Relaxed structures: BaSi4O9

In BaSi4O9, one Si atom in 8 (6-fold site) was replaced by Mn, Cu or Te. All runs used one cell of 28 atoms, in which the atoms and the lattice relaxed.

BaSi4O9 (P-6c2), relaxed in SG4 (VASP):
{"group": "P-6c2", "cell": {"a": 6.5, "c": 9.416}, "sites": [["Ba", "2a", 0, 0, 0], ["O", "6k", 0.4004, 0.1441, 0.75], ["O", "12l", 0.1104, 0.4374, 0.1065], ["Si", "2c", "1/3", "2/3", 0], ["Si", "6k", 0.4537, 0.0318, 0.25]]}

Mn substituting for Si (6-fold site) in BaSi4O9 (P-6c2), 1 in 8, spin-polarized, relaxed in r2SCAN (our DFT code):
{"group": "P312", "cell": {"a": 6.546, "c": 9.506}, "sites": [["Ba", "1a", 0, 0, 0], ["Ba", "1b", 0, 0, 0.5], ["Mn", "1c", "1/3", "2/3", 0], ["O", "6l", 0.0991, 0.4275, 0.1119], ["O", "6l", 0.1123, 0.4396, 0.3945], ["O", "6l", 0.4045, 0.1448, 0.7419], ["Si", "1d", "1/3", "2/3", 0.5], ["Si", "6l", 0.4538, 0.0354, 0.2556]]}

Mn substituting for Si (6-fold site) in BaSi4O9 (P-6c2), 1 in 8, spin-polarized, relaxed in PBEsol (our DFT code):
{"group": "P312", "cell": {"a": 6.528, "c": 9.536}, "sites": [["Ba", "1a", 0, 0, 0], ["Ba", "1b", 0, 0, 0.5], ["Mn", "1c", "1/3", "2/3", 0], ["O", "6l", 0.1004, 0.4257, 0.1111], ["O", "6l", 0.1122, 0.437, 0.395], ["O", "6l", 0.4018, 0.1427, 0.7425], ["Si", "1d", "1/3", "2/3", 0.5], ["Si", "6l", 0.4527, 0.0343, 0.2551]]}

Mn substituting for Si (6-fold site) in BaSi4O9 (P-6c2), 1 in 8, spin-polarized, relaxed in r2SCAN+rVV10 (our DFT code):
{"group": "P312", "cell": {"a": 6.526, "c": 9.487}, "sites": [["Ba", "1a", 0, 0, 0], ["Ba", "1b", 0, 0, 0.5], ["Mn", "1c", "1/3", "2/3", 0], ["O", "6l", 0.0992, 0.4267, 0.1116], ["O", "6l", 0.1124, 0.4388, 0.3947], ["O", "6l", 0.4034, 0.1437, 0.7419], ["Si", "1d", "1/3", "2/3", 0.5], ["Si", "6l", 0.4533, 0.0352, 0.2555]]}

Mn substituting for Si (6-fold site) in BaSi4O9 (P-6c2), 1 in 8, spin-polarized, relaxed in HSE12s (our DFT code):
{"group": "P312", "cell": {"a": 6.515, "c": 9.451}, "sites": [["Ba", "1a", 0, 0, 0], ["Ba", "1b", 0, 0, 0.5], ["Mn", "1c", "1/3", "2/3", 0], ["O", "6l", 0.1, 0.429, 0.1119], ["O", "6l", 0.1125, 0.4403, 0.3942], ["O", "6l", 0.4057, 0.1459, 0.7424], ["Si", "1d", "1/3", "2/3", 0.5], ["Si", "6l", 0.454, 0.0354, 0.2554]]}

Mn substituting for Si (6-fold site) in BaSi4O9 (P-6c2), 1 in 8, spin-polarized, relaxed in HSE06 (our DFT code):
{"group": "P312", "cell": {"a": 6.543, "c": 9.499}, "sites": [["Ba", "1a", 0, 0, 0], ["Ba", "1b", 0, 0, 0.5], ["Mn", "1c", "1/3", "2/3", 0], ["O", "6l", 0.0996, 0.4283, 0.1118], ["O", "6l", 0.1122, 0.4397, 0.3944], ["O", "6l", 0.405, 0.1455, 0.7423], ["Si", "1d", "1/3", "2/3", 0.5], ["Si", "6l", 0.4541, 0.0354, 0.2554]]}

Cu substituting for Si (6-fold site) in BaSi4O9 (P-6c2), 1 in 8, spin-polarized, relaxed in r2SCAN (our DFT code):
{"group": "P312", "cell": {"a": 6.546, "c": 9.568}, "sites": [["Ba", "1a", 0, 0, 0], ["Ba", "1b", 0, 0, 0.5], ["Cu", "1c", "1/3", "2/3", 0], ["O", "6l", 0.0934, 0.4215, 0.1131], ["O", "6l", 0.1129, 0.4406, 0.3951], ["O", "6l", 0.4043, 0.145, 0.7381], ["Si", "1d", "1/3", "2/3", 0.5], ["Si", "6l", 0.454, 0.0352, 0.2569]]}

Cu substituting for Si (6-fold site) in BaSi4O9 (P-6c2), 1 in 8, spin-polarized, relaxed in PBEsol (our DFT code):
{"group": "P312", "cell": {"a": 6.524, "c": 9.597}, "sites": [["Ba", "1a", 0, 0, 0], ["Ba", "1b", 0, 0, 0.5], ["Cu", "1c", "1/3", "2/3", 0], ["O", "6l", 0.0952, 0.4193, 0.112], ["O", "6l", 0.1125, 0.4379, 0.3955], ["O", "6l", 0.4012, 0.1431, 0.7396], ["Si", "1d", "1/3", "2/3", 0.5], ["Si", "6l", 0.4532, 0.0335, 0.2563]]}

Cu substituting for Si (6-fold site) in BaSi4O9 (P-6c2), 1 in 8, spin-polarized, relaxed in r2SCAN+rVV10 (our DFT code):
{"group": "P312", "cell": {"a": 6.524, "c": 9.541}, "sites": [["Ba", "1a", 0, 0, 0], ["Ba", "1b", 0, 0, 0.5], ["Cu", "1c", "1/3", "2/3", 0], ["O", "6l", 0.0944, 0.4212, 0.1124], ["O", "6l", 0.1128, 0.4398, 0.3951], ["O", "6l", 0.4029, 0.144, 0.739], ["Si", "1d", "1/3", "2/3", 0.5], ["Si", "6l", 0.4537, 0.0347, 0.2565]]}

Te substituting for Si (6-fold site) in BaSi4O9 (P-6c2), 1 in 8, relaxed in r2SCAN (our DFT code):
{"group": "P312", "cell": {"a": 6.681, "c": 9.777}, "sites": [["Ba", "1a", 0, 0, 0], ["Ba", "1b", 0, 0, 0.5], ["O", "6l", 0.0685, 0.401, 0.1246], ["O", "6l", 0.1183, 0.4396, 0.3976], ["O", "6l", 0.4127, 0.1428, 0.7204], ["Si", "1d", "1/3", "2/3", 0.5], ["Si", "6l", 0.4513, 0.0449, 0.2701], ["Te", "1c", "1/3", "2/3", 0]]}

Te substituting for Si (6-fold site) in BaSi4O9 (P-6c2), 1 in 8, relaxed in PBEsol (our DFT code):
{"group": "P312", "cell": {"a": 6.665, "c": 9.801}, "sites": [["Ba", "1a", 0, 0, 0], ["Ba", "1b", 0, 0, 0.5], ["O", "6l", 0.0698, 0.3977, 0.1237], ["O", "6l", 0.1183, 0.437, 0.398], ["O", "6l", 0.4106, 0.1403, 0.7214], ["Si", "1d", "1/3", "2/3", 0.5], ["Si", "6l", 0.4496, 0.0441, 0.2693], ["Te", "1c", "1/3", "2/3", 0]]}

Te substituting for Si (6-fold site) in BaSi4O9 (P-6c2), 1 in 8, relaxed in SG4 (VASP):
{"group": "P312", "cell": {"a": 6.667, "c": 9.806}, "sites": [["Ba", "1a", 0, 0, 0], ["Ba", "1b", 0, 0, 0.5], ["O", "6l", 0.0704, 0.3985, 0.1237], ["O", "6l", 0.1182, 0.4374, 0.3981], ["O", "6l", 0.4109, 0.1408, 0.7217], ["Si", "1d", "1/3", "2/3", 0.5], ["Si", "6l", 0.4498, 0.0439, 0.2692], ["Te", "1c", "1/3", "2/3", 0]]}

Te substituting for Si (6-fold site) in BaSi4O9 (P-6c2), 1 in 8, relaxed in r2SCAN+rVV10 (our DFT code):
{"group": "P312", "cell": {"a": 6.661, "c": 9.752}, "sites": [["Ba", "1a", 0, 0, 0], ["Ba", "1b", 0, 0, 0.5], ["O", "6l", 0.0682, 0.3997, 0.124], ["O", "6l", 0.1186, 0.4389, 0.3977], ["O", "6l", 0.4118, 0.1416, 0.7203], ["Si", "1d", "1/3", "2/3", 0.5], ["Si", "6l", 0.4506, 0.0448, 0.27], ["Te", "1c", "1/3", "2/3", 0]]}

Te substituting for Si (6-fold site) in BaSi4O9 (P-6c2), 1 in 8, relaxed in HSE12s (our DFT code):
{"group": "P312", "cell": {"a": 6.647, "c": 9.741}, "sites": [["Ba", "1a", 0, 0, 0], ["Ba", "1b", 0, 0, 0.5], ["O", "6l", 0.0706, 0.4031, 0.1252], ["O", "6l", 0.1181, 0.4403, 0.3977], ["O", "6l", 0.4138, 0.1438, 0.721], ["Si", "1d", "1/3", "2/3", 0.5], ["Si", "6l", 0.4513, 0.0447, 0.2701], ["Te", "1c", "1/3", "2/3", 0]]}

Te substituting for Si (6-fold site) in BaSi4O9 (P-6c2), 1 in 8, relaxed in HSE06 (our DFT code):
{"group": "P312", "cell": {"a": 6.678, "c": 9.78}, "sites": [["Ba", "1a", 0, 0, 0], ["Ba", "1b", 0, 0, 0.5], ["O", "6l", 0.0701, 0.4024, 0.1248], ["O", "6l", 0.1179, 0.4398, 0.3977], ["O", "6l", 0.4132, 0.1434, 0.7212], ["Si", "1d", "1/3", "2/3", 0.5], ["Si", "6l", 0.4514, 0.0448, 0.2699], ["Te", "1c", "1/3", "2/3", 0]]}
